Relaxed structures: SnGe6Si

The amount of P in SnGe6Si was varied, by putting it in place of one Si atom in cells of 48 and 32 atoms. In each cell the atoms and the lattice relaxed.

SnGe6Si (Pm), relaxed in r2SCAN (our DFT code):
{"group": "Pm", "cell": {"a": 7.055, "b": 4.069, "c": 7.063, "beta": 109.49}, "sites": [["Ge", "1a", 0.0037, 0, 0.0023], ["Ge", "1a", 0.5081, 0, 0.485], ["Ge", "1a", 0.8747, 0, 0.6246], ["Ge", "1b", 0.5012, 0.5, 0.0159], ["Ge", "1b", 0.8741, 0.5, 0.126], ["Ge", "1b", 0.987, 0.5, 0.4952], ["Si", "1a", 0.3757, 0, 0.1257], ["Sn", "1b", 0.3754, 0.5, 0.6253]]}

SnGe6Si (Pm), relaxed in PBEsol (our DFT code):
{"group": "Pm", "cell": {"a": 7.042, "b": 4.067, "c": 7.055, "beta": 109.38}, "sites": [["Ge", "1a", 0.0038, 0, 0.0026], ["Ge", "1a", 0.508, 0, 0.4844], ["Ge", "1a", 0.8754, 0, 0.6253], ["Ge", "1b", 0.501, 0.5, 0.0161], ["Ge", "1b", 0.8742, 0.5, 0.126], ["Ge", "1b", 0.9867, 0.5, 0.4949], ["Si", "1a", 0.3753, 0, 0.1252], ["Sn", "1b", 0.3755, 0.5, 0.6253]]}

SnGe6Si (Pm), relaxed in AM05 (VASP):
{"group": "Pm", "cell": {"a": 7.076, "b": 4.086, "c": 7.089, "beta": 109.4}, "sites": [["Ge", "1a", 0.0041, 0, 0.0025], ["Ge", "1a", 0.5075, 0, 0.4847], ["Ge", "1a", 0.8753, 0, 0.6251], ["Ge", "1b", 0.5009, 0.5, 0.0159], ["Ge", "1b", 0.8743, 0.5, 0.126], ["Ge", "1b", 0.9871, 0.5, 0.495], ["Si", "1a", 0.3754, 0, 0.1254], ["Sn", "1b", 0.3755, 0.5, 0.6254]]}

SnGe6Si (Pm), relaxed in r2SCAN+rVV10 (our DFT code):
{"group": "Pm", "cell": {"a": 7.028, "b": 4.055, "c": 7.038, "beta": 109.48}, "sites": [["Ge", "1a", 0.0036, 0, 0.0023], ["Ge", "1a", 0.5082, 0, 0.4849], ["Ge", "1a", 0.8749, 0, 0.6249], ["Ge", "1b", 0.5012, 0.5, 0.0159], ["Ge", "1b", 0.8741, 0.5, 0.1259], ["Ge", "1b", 0.9869, 0.5, 0.4953], ["Si", "1a", 0.3756, 0, 0.1255], ["Sn", "1b", 0.3755, 0.5, 0.6253]]}

SnGe6Si (Pm), relaxed in HSE06 (our DFT code):
{"group": "Pm", "cell": {"a": 7.031, "b": 4.069, "c": 7.052, "beta": 109.32}, "sites": [["Ge", "1a", 0.0025, 0, 0.0041], ["Ge", "1a", 0.4867, 0, 0.5079], ["Ge", "1a", 0.6238, 0, 0.874], ["Ge", "1b", 0.015, 0.5, 0.5007], ["Ge", "1b", 0.1255, 0.5, 0.8731], ["Ge", "1b", 0.4967, 0.5, 0.9885], ["Si", "1a", 0.1256, 0, 0.376], ["Sn", "1b", 0.6242, 0.5, 0.3759]]}

P substituting for Si in SnGe6Si (Pm), 16.7% P, relaxed in r2SCAN (our DFT code):
48
Lattice="7.0793 8.1619 -0.0041 2.3634 -8.1618 -6.6515 -4.7158 8.1619 -6.6477" pbc="T T T"
Ge 4.722 8.164 -13.282
Ge 3.542 6.105 -12.454
Si -0.002 4.088 -12.448
Ge 0.094 0 -10.079
Ge 0.096 4.095 -10.053
Ge 3.468 2.048 -10.002
Ge 3.455 6.121 -10.002
Ge 3.454 10.204 -10.005
Ge 2.378 0 -9.168
Sn -1.181 2.052 -9.161
Sn 5.903 6.105 -9.167
Ge 2.363 8.163 -9.15
Sn 5.911 2.035 -9.143
Ge 2.364 4.081 -9.141
Sn -1.186 6.143 -9.146
Ge 2.383 -4.074 -6.634
Ge 2.376 -0.001 -6.639
Ge 2.382 4.079 -6.628
Ge 5.88 6.127 -6.551
Ge 2.395 8.161 -6.633
Ge 2.374 12.237 -6.636
Ge 5.881 -2.043 -6.543
Ge -1.195 2.037 -6.548
Ge 5.874 2.033 -6.54
Ge -1.193 6.109 -6.532
Ge -1.194 10.219 -6.536
Ge 1.174 -2.037 -5.821
Si 4.723 -0.005 -5.829
Ge 1.179 2.04 -5.821
Ge 8.255 2.058 -5.81
Si -2.368 4.071 -5.814
Si 4.729 4.081 -5.826
Ge 1.19 6.131 -5.806
P -2.348 8.163 -5.818
Si 4.735 8.163 -5.82
Ge 1.185 10.186 -5.802
Ge 1.093 -2.045 -3.363
Ge 4.815 0.002 -3.434
Ge 1.097 2.045 -3.363
Ge -2.262 4.068 -3.423
Ge 4.81 4.082 -3.424
Ge 1.107 6.118 -3.354
Ge 4.815 8.161 -3.421
Ge 0.014 0.001 -2.507
Sn 3.536 2.031 -2.506
Ge 0.003 4.082 -2.499
Ge 7.074 4.082 -2.502
Sn 3.549 6.122 -2.495

P substituting for Si in SnGe6Si (Pm), 16.7% P, relaxed in PBEsol (our DFT code):
48
Lattice="7.0887 8.1257 -0.0039 2.366 -8.1252 -6.6532 -4.7206 8.1243 -6.648" pbc="T T T"
Ge -2.343 0 -13.279
Ge 3.551 6.077 -12.46
Si -0.01 4.068 -12.449
Ge 0.095 0 -10.083
Ge 0.101 4.079 -10.055
Ge 3.476 2.039 -10.01
Ge 3.463 6.092 -10.009
Ge 3.461 10.159 -10.013
Ge 2.38 -0.001 -9.167
Sn -1.192 2.044 -9.154
Sn 5.902 6.076 -9.161
Sn 5.909 2.026 -9.136
Ge 2.368 4.062 -9.137
Sn -1.196 6.118 -9.138
Ge 2.368 8.126 -9.146
Ge 2.396 -4.055 -6.639
Ge 2.386 -0.002 -6.645
Ge 2.395 4.06 -6.632
Ge 2.411 8.124 -6.637
Ge 2.385 12.179 -6.64
Ge 5.889 -2.036 -6.54
Ge -1.196 2.03 -6.544
Ge 5.883 2.022 -6.536
Ge -1.199 6.088 -6.526
Ge 5.886 6.1 -6.547
Ge -1.2 10.165 -6.53
Ge 1.176 -2.029 -5.829
Si 4.72 -0.007 -5.833
Ge 1.182 2.03 -5.828
Ge 8.27 2.048 -5.817
Si -2.381 4.053 -5.816
Si 4.727 4.062 -5.827
Ge 1.194 6.104 -5.814
P -2.366 8.125 -5.815
Si 4.736 8.129 -5.82
Ge 1.187 10.138 -5.808
Ge 1.097 -2.037 -3.371
Ge 4.828 0.002 -3.439
Ge 1.103 2.036 -3.371
Ge -2.258 4.048 -3.426
Ge 4.82 4.064 -3.428
Ge 1.113 6.091 -3.362
Ge 4.83 8.125 -3.421
Ge 0.018 0.001 -2.501
Sn 3.533 2.021 -2.498
Ge 0.006 4.064 -2.495
Ge 7.082 4.064 -2.498
Sn 3.545 6.096 -2.488

P substituting for Si in SnGe6Si (Pm), 16.7% P, relaxed in r2SCAN+rVV10 (our DFT code):
48
Lattice="7.0535 8.1265 -0.0047 2.3556 -8.1265 -6.6309 -4.6989 8.1273 -6.6275" pbc="T T T"
Ge 4.709 8.129 -13.243
Si -0.004 4.07 -12.409
Ge 3.531 6.08 -12.417
Ge 0.095 0 -10.048
Ge 3.455 2.039 -9.972
Ge 0.097 4.078 -10.021
Ge 3.442 6.095 -9.973
Ge 3.44 10.16 -9.976
Ge 2.37 0.001 -9.139
Sn -1.178 2.044 -9.131
Sn 5.889 2.027 -9.114
Ge 2.357 4.064 -9.111
Sn -1.183 6.118 -9.117
Sn 5.88 6.079 -9.138
Ge 2.354 8.128 -9.121
Ge 2.376 -4.056 -6.615
Ge 2.368 -0.001 -6.621
Ge 2.375 4.062 -6.609
Ge 2.388 8.126 -6.614
Ge 2.365 12.183 -6.619
Ge 5.861 -2.036 -6.524
Ge -1.19 2.03 -6.528
Ge 5.854 2.024 -6.521
Ge -1.19 6.086 -6.513
Ge 5.858 6.101 -6.531
Ge -1.192 10.172 -6.516
Ge 1.17 -2.028 -5.804
Si 4.705 -0.006 -5.813
Ge 1.176 2.032 -5.804
Ge 8.227 2.048 -5.793
Si -2.362 4.055 -5.797
Si 4.71 4.063 -5.808
Ge 1.186 6.105 -5.789
P -2.343 8.128 -5.799
Si 4.717 8.129 -5.802
Ge 1.18 10.142 -5.785
Ge 1.088 -2.037 -3.354
Ge 4.799 0.002 -3.425
Ge 1.092 2.037 -3.355
Ge -2.253 4.051 -3.413
Ge 4.793 4.064 -3.414
Ge 4.8 8.126 -3.41
Ge 1.103 6.092 -3.345
Ge 0.016 0.001 -2.498
Sn 3.522 2.022 -2.497
Ge 0.004 4.065 -2.49
Ge 7.049 4.064 -2.494
Sn 3.535 6.096 -2.488

P substituting for Si in SnGe6Si (Pm), 16.7% P, relaxed in HSE06 (our DFT code):
48
Lattice="7.0838 8.1596 -0.0047 2.3691 -8.1627 -6.6604 -4.7238 8.1645 -6.6574" pbc="T T T"
Ge 4.726 8.166 -13.304
Si -0.006 4.086 -12.466
Ge 3.543 6.107 -12.474
Ge 0.095 0.001 -10.095
Ge 0.093 4.095 -10.066
Ge 3.474 2.047 -10.015
Ge 3.46 6.121 -10.018
Ge 3.455 10.203 -10.02
Ge 2.381 0 -9.18
Sn 5.916 2.033 -9.153
Sn -1.183 2.051 -9.174
Ge 2.366 4.082 -9.153
Sn -1.19 6.142 -9.155
Sn 5.907 6.105 -9.178
Ge 2.362 8.162 -9.161
Ge 2.381 0 -6.651
Ge 2.389 -4.076 -6.643
Ge 5.886 -2.045 -6.556
Ge -1.198 2.04 -6.561
Ge 5.878 2.034 -6.551
Ge 2.387 4.082 -6.64
Ge 5.883 6.126 -6.562
Ge 2.397 8.162 -6.644
Ge 2.376 12.238 -6.649
Ge -1.194 6.116 -6.54
Ge -1.199 10.217 -6.545
Ge 1.178 -2.038 -5.829
Si 4.727 -0.006 -5.838
Ge 1.179 2.042 -5.83
Ge 8.262 2.053 -5.82
Si -2.372 4.074 -5.823
Si 4.729 4.08 -5.834
Ge 1.192 6.131 -5.814
P -2.355 8.165 -5.827
Si 4.736 8.163 -5.829
Ge 1.185 10.189 -5.81
Ge 1.097 -2.046 -3.366
Ge 4.817 -0.002 -3.437
Ge 1.098 2.044 -3.368
Ge -2.268 4.07 -3.426
Ge 4.81 4.077 -3.428
Ge 1.108 6.117 -3.358
Ge 4.814 8.159 -3.426
Ge 0.012 0 -2.51
Sn 3.537 2.028 -2.507
Ge 0.002 4.081 -2.5
Ge 7.08 4.077 -2.506
Sn 3.55 6.119 -2.499

P substituting for Si in SnGe6Si (Pm), 25% P, relaxed in r2SCAN (our DFT code):
32
Lattice="4.7419 0 6.6513 -7.0933 8.1709 -0.0137 -7.0933 -8.1709 -0.0137" pbc="T T T"
Ge -7.071 -4.074 0.004
Ge -7.054 0 0.003
Ge -0.001 0 0.014
Ge -7.071 4.074 0.004
Ge -10.664 -2.054 0.112
Ge -3.559 -2.034 0.093
Ge -3.559 2.034 0.093
Ge -10.664 2.054 0.112
Ge -8.272 -6.111 0.819
Si -4.741 -4.067 0.829
Ge -8.269 -2.026 0.822
P -11.823 0 0.808
Si -4.719 0 0.812
Ge -8.269 2.026 0.822
Si -4.741 4.067 0.829
Ge -8.272 6.111 0.819
Ge -4.633 -4.065 3.226
Ge -11.731 0 3.199
Ge -4.624 0 3.208
Ge -4.633 4.065 3.226
Ge -8.349 -2.053 3.274
Ge -1.264 -2.041 3.287
Ge -1.264 2.041 3.287
Ge -8.349 2.053 3.274
Sn -5.911 -6.112 4.119
Ge -2.36 -4.08 4.146
Sn -5.913 -2.021 4.148
Ge -9.43 0 4.101
Ge -2.358 0 4.143
Sn -5.913 2.021 4.148
Ge -2.36 4.08 4.146
Sn -5.911 6.112 4.119

P substituting for Si in SnGe6Si (Pm), 25% P, relaxed in PBEsol (our DFT code):
32
Lattice="4.7407 0 6.6495 -7.0805 8.1644 -0.0216 -7.0805 -8.1644 -0.0216" pbc="T T T"
Ge -7.058 -4.069 -0.003
Ge -7.04 0 -0.004
Ge 0.007 0 0.016
Ge -7.058 4.069 -0.003
Ge -10.651 -2.049 0.103
Ge -3.549 -2.032 0.088
Ge -10.651 2.049 0.103
Ge -3.549 2.032 0.088
Ge -8.252 -6.107 0.809
Si -4.734 -4.061 0.821
Ge -8.255 -2.023 0.81
P -11.804 0 0.792
Si -4.71 0 0.801
Ge -8.255 2.023 0.81
Si -4.734 4.061 0.821
Ge -8.252 6.107 0.809
Ge -4.619 -4.058 3.216
Ge -11.706 0 3.18
Ge -4.61 0 3.195
Ge -4.619 4.058 3.216
Ge -8.332 -2.053 3.261
Ge -1.259 -2.039 3.282
Ge -1.259 2.039 3.282
Ge -8.332 2.053 3.261
Sn -5.896 -6.106 4.107
Ge -2.351 -4.076 4.142
Sn -5.9 -2.017 4.14
Ge -9.407 0 4.089
Ge -2.348 0 4.14
Sn -5.9 2.017 4.14
Ge -2.351 4.076 4.142
Sn -5.896 6.106 4.107

P substituting for Si in SnGe6Si (Pm), 25% P, relaxed in AM05 (VASP):
32
Lattice="4.7612 0 6.6806 -7.1129 8.2007 -0.0204 -7.1129 -8.2007 -0.0204" pbc="T T T"
Ge -7.089 -4.087 -0.001
Ge -7.071 0 -0.002
Ge 0.006 0 0.017
Ge -7.089 4.087 -0.001
Ge -10.699 -2.059 0.101
Ge -3.567 -2.041 0.088
Ge -3.567 2.041 0.088
Ge -10.699 2.059 0.101
Ge -8.29 -6.134 0.815
Si -4.755 -4.08 0.826
Ge -8.293 -2.032 0.816
P -11.858 0 0.798
Si -4.732 0 0.807
Ge -8.293 2.032 0.816
Si -4.755 4.08 0.826
Ge -8.29 6.134 0.815
Ge -4.644 -4.078 3.233
Ge -11.763 0 3.199
Ge -4.635 0 3.213
Ge -4.644 4.078 3.233
Ge -8.368 -2.062 3.279
Ge -1.262 -2.049 3.299
Ge -1.262 2.049 3.299
Ge -8.368 2.062 3.279
Sn -5.924 -6.133 4.128
Ge -9.451 0 4.111
Sn -5.924 6.133 4.128
Ge -2.362 -4.095 4.163
Sn -5.927 -2.027 4.158
Ge -2.36 0 4.16
Sn -5.927 2.027 4.158
Ge -2.362 4.095 4.163

P substituting for Si in SnGe6Si (Pm), 25% P, relaxed in r2SCAN+rVV10 (our DFT code):
32
Lattice="4.7254 0 6.6266 -7.0676 8.1415 -0.0144 -7.0676 -8.1415 -0.0144" pbc="T T T"
Ge -7.046 -4.059 0.003
Ge -7.029 0 0.002
Ge 0 0 0.014
Ge -7.046 4.059 0.003
Ge -10.627 -2.046 0.113
Ge -3.545 -2.026 0.092
Ge -10.627 2.046 0.113
Ge -3.545 2.026 0.092
Ge -8.241 -6.09 0.814
Si -4.724 -4.051 0.824
Ge -8.239 -2.019 0.817
P -11.781 0 0.802
Si -4.702 0 0.806
Ge -8.239 2.019 0.817
Si -4.724 4.051 0.824
Ge -8.241 6.09 0.814
Ge -4.615 -4.049 3.214
Ge -11.687 0 3.184
Ge -4.606 0 3.195
Ge -4.615 4.049 3.214
Ge -8.319 -2.046 3.261
Ge -1.26 -2.034 3.274
Ge -8.319 2.046 3.261
Ge -1.26 2.034 3.274
Sn -5.888 -6.09 4.102
Ge -2.351 -4.065 4.13
Sn -5.891 -2.013 4.135
Ge -9.396 0 4.086
Ge -2.348 0 4.128
Sn -5.891 2.013 4.135
Ge -2.351 4.065 4.13
Sn -5.888 6.09 4.102

P substituting for Si in SnGe6Si (Pm), 25% P, relaxed in HSE06 (our DFT code):
32
Lattice="4.7356 0 6.6883 -7.074 8.1657 -0.0209 -7.074 -8.1657 -0.0209" pbc="T T T"
Ge -7.057 -4.077 -0.008
Ge -7.04 0 -0.007
Ge -7.057 4.077 -0.008
Ge -10.634 -2.048 0.092
Ge -3.555 -2.036 0.082
Ge -10.634 2.048 0.092
Ge -3.555 2.036 0.082
Si -4.727 -4.069 0.838
Ge -8.245 -2.028 0.825
Ge -1.179 -2.05 0.838
P -11.784 0 0.815
Si -4.705 0 0.819
Ge -8.245 2.028 0.825
Ge -1.179 2.05 0.838
Si -4.727 4.069 0.838
Ge -4.619 -4.065 3.241
Ge -11.679 0 3.199
Ge -4.613 0 3.221
Ge -4.619 4.065 3.241
Ge -8.325 -2.051 3.281
Ge -1.254 -2.038 3.299
Ge -1.254 2.038 3.299
Ge -8.325 2.051 3.281
Sn -5.885 -6.116 4.135
Ge -9.405 0 4.115
Sn -5.885 6.116 4.135
Ge -2.348 -4.077 4.163
Sn -5.894 -2.021 4.163
Ge -2.347 0 4.163
Sn -5.894 2.021 4.163
Ge -2.348 4.077 4.163
Ge -9.404 0 6.637
